Relaxed structures: SrFeRuO6

The Fe and Ru atoms of SrFeRuO6 were arranged in different patterns on the sites that they share. All patterns used one cell of 18 atoms with 4 of these sites, and the atoms and the lattice relaxed.

SrFeRuO6 (P-31m), spin-polarized, relaxed in PBEsol (Quantum ESPRESSO):
{"group": "P-31m", "cell": {"a": 5.063, "c": 10.469}, "sites": [["Fe", "2c", "1/3", "2/3", 0], ["O", "6k", 0, 0.3761, 0.3997], ["O", "6k", 0, 0.3899, 0.9033], ["Ru", "2d", "1/3", "2/3", 0.5], ["Sr", "2e", 0, 0, 0.2348]]}
